Relaxed structures: Y3ZrAs4

In Y3ZrAs4, every Y atom was replaced by Tb, Er or Lu. Each began in the structure of Y3ZrAs4, and the atoms and the lattice relaxed within its symmetry.

Y3ZrAs4 (Cmmm), relaxed in optB86b-vdW (VASP):
{"group": "Cmmm", "cell": {"a": 8.064, "b": 11.374, "c": 4.016}, "sites": [["As", "4h", 0.2401, 0.5, 0.5], ["As", "4i", 0, 0.2553, 0], ["Y", "2a", 0, 0, 0], ["Y", "4f", 0.25, 0.25, 0.5], ["Zr", "2b", 0, 0.5, 0]]}

Y3ZrAs4 (Cmmm), relaxed in HSE06 (our DFT code):
{"group": "Cmmm", "cell": {"a": 8.083, "b": 11.387, "c": 4.022}, "sites": [["As", "4h", 0.2392, 0.5, 0.5], ["As", "4i", 0, 0.2559, 0], ["Y", "2a", 0, 0, 0], ["Y", "4f", 0.25, 0.25, 0.5], ["Zr", "2b", 0, 0.5, 0]]}

Y3ZrAs4 (Cmmm), relaxed in rev-vdW-DF2 (CP2K):
{"group": "Cmmm", "cell": {"a": 8.094, "b": 11.416, "c": 4.031}, "sites": [["As", "4h", 0.2399, 0.5, 0.5], ["As", "4i", 0, 0.2554, 0], ["Y", "2a", 0, 0, 0], ["Y", "4f", 0.25, 0.25, 0.5], ["Zr", "2b", 0, 0.5, 0]]}

Tb3ZrAs4 (Cmmm), spin-polarized, relaxed in HSE06 (our DFT code):
{"group": "Cmmm", "cell": {"a": 8.124, "b": 11.44, "c": 4.041}, "sites": [["As", "4h", 0.2381, 0.5, 0.5], ["As", "4i", 0, 0.2566, 0], ["Tb", "2a", 0, 0, 0], ["Tb", "4f", 0.25, 0.25, 0.5], ["Zr", "2b", 0, 0.5, 0]]}

Lu3ZrAs4 (Cmmm), relaxed in optB86b-vdW (VASP):
{"group": "Cmmm", "cell": {"a": 7.921, "b": 11.18, "c": 3.945}, "sites": [["As", "4h", 0.2449, 0.5, 0.5], ["As", "4i", 0, 0.2528, 0], ["Lu", "2a", 0, 0, 0], ["Lu", "4f", 0.25, 0.25, 0.5], ["Zr", "2b", 0, 0.5, 0]]}

Lu3ZrAs4 (Cmmm), relaxed in r2SCAN (our DFT code):
{"group": "Cmmm", "cell": {"a": 7.942, "b": 11.21, "c": 3.958}, "sites": [["As", "4h", 0.2447, 0.5, 0.5], ["As", "4i", 0, 0.2529, 0], ["Lu", "2a", 0, 0, 0], ["Lu", "4f", 0.25, 0.25, 0.5], ["Zr", "2b", 0, 0.5, 0]]}

Lu3ZrAs4 (Cmmm), relaxed in HSE06 (our DFT code):
{"group": "Cmmm", "cell": {"a": 7.963, "b": 11.222, "c": 3.963}, "sites": [["As", "4h", 0.2432, 0.5, 0.5], ["As", "4i", 0, 0.2538, 0], ["Lu", "2a", 0, 0, 0], ["Lu", "4f", 0.25, 0.25, 0.5], ["Zr", "2b", 0, 0.5, 0]]}

Lu3ZrAs4 (Cmmm), relaxed in rev-vdW-DF2 (CP2K):
{"group": "Cmmm", "cell": {"a": 7.926, "b": 11.185, "c": 3.96}, "sites": [["As", "4h", 0.245, 0.5, 0.5], ["As", "4i", 0, 0.2527, 0], ["Lu", "2a", 0, 0, 0], ["Lu", "4f", 0.25, 0.25, 0.5], ["Zr", "2b", 0, 0.5, 0]]}

Lu3ZrAs4 (Cmmm), held on the lattice of Y3ZrAs4, relaxed in PBEsol (our DFT code):
{"group": "Cmmm", "cell": {"a": 8.004, "b": 11.291, "c": 3.985}, "sites": [["As", "4h", 0.244, 0.5, 0.5], ["As", "4i", 0, 0.2532, 0], ["Lu", "2a", 0, 0, 0], ["Lu", "4f", 0.25, 0.25, 0.5], ["Zr", "2b", 0, 0.5, 0]]}

Lu3ZrAs4 (Cmmm), held on the lattice of Y3ZrAs4, relaxed in r2SCAN (our DFT code):
{"group": "Cmmm", "cell": {"a": 8.101, "b": 11.427, "c": 4.036}, "sites": [["As", "4h", 0.2439, 0.5, 0.5], ["As", "4i", 0, 0.2533, 0], ["Lu", "2a", 0, 0, 0], ["Lu", "4f", 0.25, 0.25, 0.5], ["Zr", "2b", 0, 0.5, 0]]}

Lu3ZrAs4 (Cmmm), held on the lattice of Y3ZrAs4, relaxed in HSE06 (our DFT code):
{"group": "Cmmm", "cell": {"a": 8.083, "b": 11.387, "c": 4.023}, "sites": [["As", "4h", 0.2425, 0.5, 0.5], ["As", "4i", 0, 0.2541, 0], ["Lu", "2a", 0, 0, 0], ["Lu", "4f", 0.25, 0.25, 0.5], ["Zr", "2b", 0, 0.5, 0]]}
